LaRuNiGa2 (I-4m2)

The starting structure is a calculated one from the Alexandria database (agm005020046).

The geometry is from PBEsol (VASP, 500 eV cutoff) under symmetry constraints. Values from the machine-learned potential MACE-MPA-0 and r2SCAN (VASP) follow a separate relaxation.

Computing times, on virtual CPUs of a shared Intel Xeon server
Method | k-points | One run
PBEsol (VASP) | 9×9×9 | 2.5 min on 1 CPU
r2SCAN (VASP) | 9×9×9 | 76 s on 16 CPUs
r2SCAN-L (VASP) | 9×9×9 | 13 min on 2 CPUs
MACE-MPA-0 | n/a | under 1 s on 1 CPU
One run is the wall time to compute the 5-atom cell from scratch, at fixed geometry with those k-points, plus any analysis of its bands, orbitals and charges, which differs between methods.

The properties listed below are for a state with no moment on Ni. The density of states is a broadened average over interpolated bands, and can be 20% or more from the value at the Fermi level itself.

The crystal is tetragonal (I-4m2). Its primitive cell in extended XYZ format, in Å:
5
Lattice="0 -4.2047 0 -4.2047 0 0 2.1023 -2.1023 -5.0039" pbc="T T T"
Ni 0 -2.102 -2.502
Ga -2.102 -2.102 -1.31
Ga 0 -4.205 -3.694
Ru -2.102 -4.205 -2.502
La 0 0 0

Property | Method and value
Formation energy (eV/atom) | PBEsol gives −0.495, MACE-MPA-0 gives −0.521, r2SCAN gives −0.560
Volume per atom (Å³) | PBEsol gives 17.69, MACE-MPA-0 gives 18.75, r2SCAN gives 18.20
Bulk modulus (GPa) | MACE-MPA-0 gives 80
Density of states at E_F (states/eV per atom) | PBEsol gives 0.49, r2SCAN gives 0.45

It has no band gap in PBEsol.

At 0 K, MACE-MPA-0 finds no imaginary vibration in a supercell of 40 atoms.